Computed properties of InCuHfSe3 (P21/m)

The starting structure is a calculated one from the Alexandria database (agm005041714).

How was it computed?
VASP relaxed the cell in r2SCAN, with PBE PAW potentials (Cu, Se, In_d, Hf_pv), a 500 eV cutoff, Gaussian smearing of 0.02 eV. That geometry also served for the hybrid HSE06 (VASP). A copy was also relaxed with PBEsol (VASP).

Computing times, on virtual CPUs of a shared AMD EPYC server
Method | k-points | One run
r2SCAN (VASP) | 3×7×3 | not given
r2SCAN (GPAW) | 3×7×3 | 12 min on 8 CPUs
PBEsol (VASP) | 3×7×3 | not given
SCAN+rVV10 (VASP) | 3×7×3 | not given
HSE06 (VASP) | 2×4×2 | not given
One run is the wall time to compute the 12-atom cell from scratch, at fixed geometry with those k-points, plus any analysis of its bands, orbitals and charges, which differs between methods.

Where are the atoms?
data_InCuHfSe3
_symmetry_space_group_name_H-M 'P21/m'
_symmetry_Int_Tables_number 11
_cell_length_a 8.739
_cell_length_b 3.835
_cell_length_c 9.317
_cell_angle_alpha 90
_cell_angle_beta 110.72
_cell_angle_gamma 90
loop_
_atom_site_label
_atom_site_fract_x
_atom_site_fract_y
_atom_site_fract_z
Cu1 0.0799 0.75 0.0984
Se1 0.1149 0.75 0.3691
Se2 0.4637 0.25 0.65
Se3 0.2245 0.25 0.0382
In1 0.782 0.25 0.2431
Hf1 0.3131 0.25 0.3359

What is known of its stability?
At 0 K, the machine-learned potential PET-OMat-S finds no imaginary vibration in a supercell of 24 atoms.

What does the calculation predict?
Method | Band gap (eV) | Formation energy (eV/atom) | Volume per atom (Å³) | Harmonic-mean hole mass (m_e)
r2SCAN | 0.61 | −0.935 | 24.34 | 0.38
HSE06 | 0.94 | n/a | n/a | n/a
PBEsol | 0.12 | −0.794 | 23.07 | n/a

In r2SCAN the gap is nearly direct; the valence edge is mainly Se p and In s; the conduction edge is mainly Hf d.